Relaxed structures: PbSeO4

Films of PbSeO4 with (001) faces were cut to different thicknesses. Each has the bulk's composition, and bare surfaces. The in-plane lattice was held at the bulk's, and all atoms relaxed.

PbSeO4 (P21/c), relaxed in HSE06:
{"group": "P2_1/c", "cell": {"a": 7.022, "b": 7.478, "c": 8.803, "beta": 126.82}, "sites": [["O", "4e", 0.1402, 0.6601, 0.6203], ["O", "4e", 0.1859, 0.5061, 0.2358], ["O", "4e", 0.3485, 0.6049, 0.0335], ["O", "4e", 0.4141, 0.2058, 0.1193], ["Pb", "4e", 0.1972, 0.1444, 0.2882], ["Se", "4e", 0.313, 0.6629, 0.1966]]}

PbSeO4 (P21/c), relaxed in PBEsol:
{"group": "P2_1/c", "cell": {"a": 6.94, "b": 7.417, "c": 8.743, "beta": 127.01}, "sites": [["O", "4e", 0.1307, 0.6568, 0.6165], ["O", "4e", 0.1836, 0.5036, 0.2361], ["O", "4e", 0.3457, 0.6086, 0.0264], ["O", "4e", 0.4069, 0.2078, 0.1183], ["Pb", "4e", 0.1911, 0.1479, 0.2847], ["Se", "4e", 0.3118, 0.6642, 0.1946]]}

PbSeO4 (P21/c), relaxed in r2SCAN:
{"group": "P2_1/c", "cell": {"a": 6.973, "b": 7.429, "c": 8.79, "beta": 127.31}, "sites": [["O", "4e", 0.1361, 0.6582, 0.6192], ["O", "4e", 0.1881, 0.504, 0.2359], ["O", "4e", 0.3462, 0.6088, 0.0285], ["O", "4e", 0.4064, 0.207, 0.1179], ["Pb", "4e", 0.1888, 0.1474, 0.2849], ["Se", "4e", 0.3146, 0.6639, 0.1957]]}

PbSeO4 (P21/c), relaxed in r2SCAN+rVV10:
{"group": "P2_1/c", "cell": {"a": 6.927, "b": 7.376, "c": 8.759, "beta": 127.7}, "sites": [["O", "4e", 0.1359, 0.657, 0.6196], ["O", "4e", 0.1913, 0.5026, 0.2368], ["O", "4e", 0.3452, 0.6112, 0.0259], ["O", "4e", 0.3999, 0.2072, 0.1159], ["Pb", "4e", 0.1822, 0.1486, 0.2823], ["Se", "4e", 0.3173, 0.6643, 0.196]]}

The (001) surface of PbSeO4 (P21/c), 3.5 Å film, relaxed in HSE06:
12
Lattice="7.0228 0 0 0 7.4768 0 0 0 16.1232" pbc="T T F"
O 6.515 6.261 6.555
O 6.53 2.523 7.008
Pb 1.523 6.261 7.826
Se 5.49 6.261 7.849
O 4.504 0.09 7.875
O 4.504 4.956 7.875
O 1.555 1.218 8.248
O 1.555 3.828 8.248
Se 0.569 2.523 8.274
Pb 4.536 2.523 8.297
O 6.552 6.261 9.115
O 6.567 2.523 9.568

The (001) surface of PbSeO4 (P21/c), 3.5 Å film, relaxed in PBEsol:
12
Lattice="6.9404 0 0 0 7.4178 0 0 0 16.1232" pbc="T T F"
O 6.469 6.212 6.464
O 6.513 2.503 7.058
O 4.376 0.107 7.74
O 4.376 4.899 7.74
Se 5.393 6.212 7.742
Pb 1.518 6.212 7.823
Pb 4.469 2.503 8.3
O 1.611 1.19 8.383
Se 0.595 2.503 8.381
O 1.611 3.816 8.383
O 6.416 6.212 9.066
O 6.46 2.503 9.659

The (001) surface of PbSeO4 (P21/c), 3.5 Å film, relaxed in r2SCAN:
12
Lattice="6.9724 0 0 0 7.4292 0 0 0 16.1232" pbc="T T F"
O 6.426 6.221 6.494
O 6.444 2.507 7.05
Pb 1.536 6.221 7.719
Se 5.442 6.221 7.829
O 4.441 0.099 7.886
O 4.441 4.915 7.886
O 1.575 1.2 8.237
O 1.575 3.813 8.237
Se 0.573 2.507 8.294
Pb 4.479 2.507 8.405
O 6.544 6.221 9.073
O 6.562 2.507 9.629

The (001) surface of PbSeO4 (P21/c), 3.5 Å film, relaxed in r2SCAN+rVV10:
12
Lattice="6.9256 0 0 0 7.3748 0 0 0 16.1232" pbc="T T F"
O 6.377 6.176 6.445
O 6.417 2.489 7.098
Pb 1.537 6.176 7.683
O 4.385 0.106 7.831
O 4.385 4.871 7.831
Se 5.391 6.176 7.775
O 1.59 1.184 8.292
Se 0.584 2.489 8.348
O 1.59 3.793 8.292
Pb 4.438 2.489 8.44
O 6.484 6.176 9.026
O 6.523 2.489 9.678

The (001) surface of PbSeO4 (P21/c), 7.0 Å film, relaxed in HSE06:
24
Lattice="7.0228 0 0 0 7.4768 0 0 0 19.6148" pbc="T T F"
O 6.62 6.409 6.471
O 6.732 2.056 7.164
O 4.634 4.757 7.282
Se 5.433 6.149 7.568
O 4.341 7.353 7.702
Pb 1.551 6.291 7.974
O 1.606 3.814 8.088
Pb 4.346 2.524 8.344
Se 0.572 2.584 8.422
O 6.352 6.048 8.978
O 1.504 1.37 9.063
O 6.461 3.044 9.541
O 3.958 4.432 10.074
O 4.068 1.429 10.637
O 1.893 6.107 10.552
Se 2.824 4.892 11.192
Pb 6.074 4.952 11.27
O 1.791 3.663 11.527
Pb 1.845 1.186 11.641
O 6.079 0.124 11.912
Se 4.986 1.328 12.047
O 5.785 2.72 12.333
O 3.687 5.421 12.451
O 3.8 1.067 13.143

The (001) surface of PbSeO4 (P21/c), 7.0 Å film, relaxed in PBEsol:
24
Lattice="6.9404 0 0 0 7.4178 0 0 0 19.6148" pbc="T T F"
O 6.579 6.422 6.49
O 6.635 2.048 7.131
O 4.565 4.726 7.267
Se 5.381 6.12 7.589
O 4.263 7.331 7.757
Pb 1.602 6.262 8.011
O 1.652 3.767 8.117
Se 0.566 2.544 8.414
Pb 4.246 2.501 8.372
O 1.51 1.289 9.04
O 6.316 5.996 9.017
O 6.377 2.978 9.579
O 3.92 4.439 10.036
O 3.981 1.422 10.597
O 1.847 6.129 10.575
Se 2.79 4.874 11.201
Pb 6.051 4.917 11.243
O 1.705 3.65 11.498
Pb 1.755 1.156 11.603
O 6.035 0.087 11.858
Se 4.916 1.297 12.026
O 5.733 2.692 12.348
O 3.662 5.369 12.484
O 3.719 0.995 13.125

The (001) surface of PbSeO4 (P21/c), 7.0 Å film, relaxed in r2SCAN:
24
Lattice="6.9724 0 0 0 7.4292 0 0 0 19.6148" pbc="T T F"
O 6.592 6.418 6.49
O 6.702 2.048 7.138
O 4.594 4.747 7.288
Se 5.418 6.128 7.6
O 4.323 7.339 7.788
Pb 1.615 6.271 7.99
O 1.635 3.777 8.146
Pb 4.26 2.507 8.365
Se 0.567 2.55 8.428
O 6.36 5.991 9.007
O 1.494 1.308 9.07
O 6.397 2.988 9.562
O 3.948 4.442 10.053
O 1.878 6.121 10.545
O 3.985 1.438 10.608
Se 2.805 4.879 11.187
Pb 6.085 4.922 11.25
O 1.737 3.652 11.469
Pb 1.757 1.159 11.625
O 6.022 0.091 11.827
Se 4.927 1.302 12.015
O 5.751 2.682 12.327
O 3.643 5.382 12.476
O 3.752 1.011 13.124

The (001) surface of PbSeO4 (P21/c), 7.0 Å film, relaxed in r2SCAN+rVV10:
24
Lattice="6.9256 0 0 0 7.3748 0 0 0 19.6148" pbc="T T F"
O 6.559 6.403 6.505
O 6.655 2.043 7.135
O 4.563 4.722 7.286
Se 5.397 6.091 7.619
O 4.302 7.298 7.844
Pb 1.647 6.233 7.995
O 1.637 3.746 8.178
Se 0.558 2.523 8.437
Pb 4.207 2.491 8.368
O 6.346 5.929 9.015
O 1.479 1.273 9.072
O 6.343 2.944 9.577
O 3.932 4.431 10.038
O 1.87 6.102 10.543
O 3.929 1.446 10.6
Se 2.792 4.851 11.178
Pb 6.069 4.884 11.247
O 1.713 3.629 11.437
Pb 1.702 1.141 11.62
O 5.973 0.077 11.771
Se 4.878 1.284 11.996
O 5.713 2.653 12.329
O 3.62 5.332 12.48
O 3.716 0.971 13.109

The (001) surface of PbSeO4 (P21/c), 10.5 Å film, relaxed in HSE06:
36
Lattice="7.0228 0 0 0 7.4768 0 0 0 23.1065" pbc="T T F"
O 6.684 6.529 6.51
O 6.635 2.279 7.08
O 4.674 4.853 7.266
Se 5.513 6.208 7.604
O 4.444 7.423 7.823
Pb 1.659 6.366 7.977
O 1.623 3.819 8.121
Pb 4.356 2.589 8.285
Se 0.565 2.59 8.352
O 1.458 1.287 8.816
O 6.453 6.002 8.989
O 6.498 2.945 9.568
O 4.005 4.484 10.076
O 4.04 1.565 10.615
O 2.005 6.203 10.561
Se 2.844 4.916 11.168
Pb 6.212 4.893 11.197
O 1.753 3.737 11.437
O 6.004 7.475 11.67
Pb 1.546 1.155 11.909
Se 4.913 1.178 11.939
O 5.752 2.465 12.546
O 3.717 5.304 12.491
O 3.753 0.746 13.031
O 1.259 6.683 13.539
O 1.304 2.264 14.118
O 6.299 5.026 14.29
Se 0.17 6.329 14.755
Pb 3.402 6.328 14.821
O 6.134 0.08 14.985
Pb 6.098 2.628 15.129
O 3.313 3.685 15.284
Se 2.245 2.47 15.502
O 3.083 1.114 15.84
O 1.122 6.018 16.027
O 1.074 2.791 16.596

The (001) surface of PbSeO4 (P21/c), 10.5 Å film, relaxed in PBEsol:
36
Lattice="6.9404 0 0 0 7.4178 0 0 0 23.1065" pbc="T T F"
O 6.599 6.523 6.525
O 6.568 2.251 7.109
O 4.567 4.808 7.26
Se 5.431 6.163 7.637
O 4.34 7.381 7.903
Pb 1.672 6.302 8.002
O 1.665 3.78 8.201
Pb 4.263 2.568 8.332
Se 0.57 2.547 8.41
O 1.492 1.235 8.885
O 6.401 5.924 9.023
O 6.407 2.876 9.651
O 3.974 4.46 10.042
O 3.923 1.576 10.626
O 1.966 6.207 10.558
Se 2.818 4.898 11.165
Pb 6.167 4.851 11.249
O 1.703 3.72 11.465
O 5.963 0.011 11.642
Pb 1.499 1.142 11.858
Se 4.848 1.189 11.942
O 5.7 2.498 12.548
O 3.743 5.285 12.48
O 3.692 0.751 13.064
O 1.259 6.584 13.456
O 1.265 2.215 14.083
O 6.174 4.943 14.222
Se 0.156 6.256 14.696
Pb 3.403 6.277 14.775
O 6.001 0.071 14.905
Pb 5.994 2.593 15.104
O 3.327 3.672 15.203
Se 2.235 2.454 15.47
O 3.099 1.099 15.846
O 1.098 5.96 15.997
O 1.067 2.814 16.581

The (001) surface of PbSeO4 (P21/c), 10.5 Å film, relaxed in r2SCAN:
36
Lattice="6.9724 0 0 0 7.4292 0 0 0 23.1065" pbc="T T F"
O 6.649 6.544 6.551
O 6.627 2.286 7.111
O 4.631 4.845 7.289
Se 5.503 6.18 7.667
Pb 1.723 6.306 7.995
O 4.439 7.397 7.969
O 1.673 3.778 8.234
Pb 4.298 2.576 8.326
Se 0.585 2.55 8.414
O 1.487 1.231 8.866
O 6.48 5.911 9.027
O 6.462 2.865 9.65
O 4.017 4.463 10.065
O 3.943 1.586 10.621
O 2.015 6.195 10.555
Se 2.86 4.901 11.171
Pb 6.222 4.853 11.258
O 1.76 3.724 11.471
O 5.941 0.01 11.636
Pb 1.48 1.138 11.848
Se 4.842 1.186 11.935
O 3.759 5.301 12.485
O 5.686 2.48 12.551
O 3.685 0.749 13.041
O 1.24 6.579 13.457
O 1.222 2.196 14.08
O 6.214 4.946 14.24
Se 0.144 6.265 14.692
Pb 3.403 6.29 14.78
O 6.028 0.063 14.872
Pb 5.978 2.591 15.111
O 3.263 3.682 15.138
Se 2.199 2.465 15.44
O 3.071 1.13 15.818
O 1.075 6.001 15.995
O 1.053 2.829 16.555

The (001) surface of PbSeO4 (P21/c), 10.5 Å film, relaxed in r2SCAN+rVV10:
36
Lattice="6.9256 0 0 0 7.3748 0 0 0 23.1065" pbc="T T F"
O 6.621 6.535 6.593
O 6.605 2.303 7.139
O 4.599 4.828 7.308
Se 5.493 6.141 7.715
Pb 1.77 6.246 8.011
O 4.437 7.352 8.073
Pb 4.261 2.559 8.349
O 1.702 3.741 8.311
Se 0.598 2.522 8.456
O 1.498 1.193 8.884
O 6.484 5.824 9.05
O 6.435 2.804 9.702
O 4.022 4.433 10.072
O 3.874 1.593 10.621
O 2.025 6.161 10.556
Se 2.869 4.871 11.18
Pb 6.216 4.812 11.296
O 1.773 3.698 11.503
O 5.877 0.011 11.604
Pb 1.434 1.125 11.81
Se 4.78 1.183 11.926
O 5.625 2.474 12.55
O 3.776 5.28 12.486
O 3.628 0.746 13.034
O 1.215 6.492 13.405
O 1.166 2.136 14.056
O 6.151 4.88 14.222
Se 0.126 6.209 14.651
O 5.947 0.054 14.795
Pb 3.389 6.247 14.757
O 3.213 3.665 15.033
Pb 5.88 2.559 15.096
Se 2.157 2.453 15.392
O 3.051 1.14 15.798
O 1.045 5.99 15.968
O 1.029 2.848 16.513
